Crystal record: Cr2Zr3CN4 (Immm)

The starting structure is that of ZrN (Fm-3m), with 1/5 of the N replaced by C and 2/5 of the Zr replaced by Cr in one ordered arrangement.

How was it computed?
The geometry is from r2SCAN (VASP, 520 eV cutoff) under symmetry constraints. Values from PBEsol (VASP) and the machine-learned potential MACE-MPA-0 follow a separate relaxation.

Computing times, on virtual CPUs of a shared Intel Xeon server
Method | k-points | One run
r2SCAN (VASP) | 10×10×10 | not given
PBEsol (VASP) | 10×10×10 | not given
MS-PBEl (VASP) | 10×10×10 | not given
MACE-MPA-0 | n/a | under 1 s on 1 CPU
PBEsol+DMFT (w2dynamics) | 12×12×12 | 9.9 min on 8 CPUs
One run is the wall time to compute the 10-atom cell from scratch, at fixed geometry with those k-points, plus any analysis of its bands, orbitals and charges, which differs between methods. DMFT's k-points and times are for primitive cells, which can have fewer atoms, and one run covers its bands and all the iterations of its loop.

r2SCAN tends to overstate a metal's moments. The formation energy's elemental references include diamond-cubic C. The density of states is a broadened average over interpolated bands, and can be 20% or more from the value at the Fermi level itself. The spins were started parallel, and another order may lie lower.

Where are the atoms?
The crystal is orthorhombic (Immm). Its primitive cell in extended XYZ format, in Å:
10
Lattice="-3.1764 0 0 0 4.4914 0 1.5882 -2.2457 -7.9025" pbc="T T T"
C 0 0 0
N -1.588 2.246 -1.594
N 0 0 -6.308
N -1.588 2.246 -4.74
N 0 0 -3.162
Cr -1.588 0 -1.506
Cr 0 2.246 -6.397
Zr 0 2.246 0
Zr -1.588 0 -4.796
Zr 0 2.246 -3.106

What does the calculation predict?
Method | Formation energy (eV/atom) | Spin moment per atom (μB) | Volume per atom (Å³) | Density of states within 0.4 eV of E_F (states/eV per atom)
r2SCAN | −1.293 | 0.57 | 11.27 | 0.26
PBEsol | −1.155 | 0.49 | 10.83 | 0.41
MACE-MPA-0 | −1.024 | n/a | 11.10 | n/a

It has no band gap in r2SCAN, and the states at the Fermi level are mainly Cr d and Zr d. Dynamical mean-field theory (PBEsol+DMFT in w2dynamics; U = 5.7 eV and J = 0.7 eV on Cr d; a static U of 6 eV on N p) describes the paramagnet at 600 K. Such results depend on U and J, and some true Mott insulators stay metals. The paramagnet is a bad metal, in which d electrons of Cr scatter too strongly to form quasiparticles, so it has no mass enhancement. It has unscreened d moments of up to 2.8 μB.

What is known of its stability?
At 0 K, MACE-MPA-0 finds it unstable against strain.